Relaxed structures: NbSnSe2Te2

Biaxial strain was applied to a sheet of NbSnSe2Te2 in its plane. Positive strain is tensile. Only the atoms relaxed in the strained cells.

A sheet of NbSnSe2Te2, +1.2% biaxial strain in its plane, relaxed in PBE (GPAW):
6
Lattice="7.3071 0 0 0 3.7971 0 0 0 16.4188" pbc="T T F"
Se 2.403 0 6.6
Se 5.91 1.899 6.653
Nb 3.687 1.899 7.765
Sn 7.243 0 8.312
Te 4.669 0 9.736
Te 1.663 1.899 9.833

A sheet of NbSnSe2Te2, +2.4% biaxial strain in its plane, relaxed in PBE (GPAW):
6
Lattice="7.3937 0 0 0 3.8421 0 0 0 16.4188" pbc="T T F"
Se 2.466 0 6.613
Se 5.967 1.921 6.67
Nb 3.735 1.921 7.754
Sn 7.316 0 8.332
Te 4.711 0 9.724
Te 1.683 1.921 9.806

A sheet of NbSnSe2Te2, +4.8% biaxial strain in its plane, relaxed in PBE (GPAW):
6
Lattice="7.567 0 0 0 3.9322 0 0 0 16.4188" pbc="T T F"
Se 2.66 0 6.608
Se 6.087 1.966 6.703
Nb 3.835 1.966 7.742
Sn 7.418 0 8.381
Te 4.786 0 9.726
Te 1.699 1.966 9.739
